Relaxed structures: OsSb2

The outermost plane of Sb on both faces of a (100) film of OsSb2 was replaced by P, As or Bi. The film has 9 atoms in its cell. They relaxed, at the in-plane lattice that an earlier step gave it.

A (100) film of OsSb2, about 9 Å thick, relaxed in PBEsol (VASP):
9
Lattice="6.6908 0 0 0 3.205 0 0 0 21.1141" pbc="T T F"
Sb 2.229 0 6.433
Os 0.036 0 7.708
Sb 4.268 0 8.629
Sb 0.978 1.603 9.463
Os 3.345 1.603 10.557
Sb 5.713 1.603 11.651
Sb 2.422 0 12.485
Os 6.655 0 13.406
Sb 4.462 0 14.681

A (100) film of OsSb2, about 9 Å thick, with P for the outermost Sb, relaxed in PBEsol (VASP):
9
Lattice="6.6908 0 0 0 3.205 0 0 0 21.2279" pbc="T T F"
P 2.062 0 6.857
Os 0.096 0 7.789
Sb 4.167 0 8.61
Sb 0.987 1.603 9.574
Os 3.345 1.603 10.614
Sb 5.704 1.603 11.653
Sb 2.524 0 12.618
Os 6.595 0 13.439
P 4.629 0 14.371

A (100) film of OsSb2, about 9 Å thick, with As for the outermost Sb, relaxed in PBEsol (VASP):
9
Lattice="6.6908 0 0 0 3.205 0 0 0 21.2279" pbc="T T F"
As 2.118 0 6.722
Os 0.068 0 7.781
Sb 4.206 0 8.638
Sb 0.984 1.603 9.553
Os 3.345 1.603 10.614
Sb 5.706 1.603 11.675
Sb 2.485 0 12.59
Os 6.623 0 13.447
As 4.572 0 14.506

A (100) film of OsSb2, about 9 Å thick, with Bi for the outermost Sb, relaxed in PBEsol (VASP):
9
Lattice="6.6908 0 0 0 3.205 0 0 0 21.2279" pbc="T T F"
Bi 2.266 0 6.373
Os 0.019 0 7.765
Sb 4.281 0 8.699
Sb 0.975 1.603 9.51
Os 3.345 1.603 10.614
Sb 5.716 1.603 11.718
Sb 2.41 0 12.529
Os 6.672 0 13.463
Bi 4.425 0 14.855
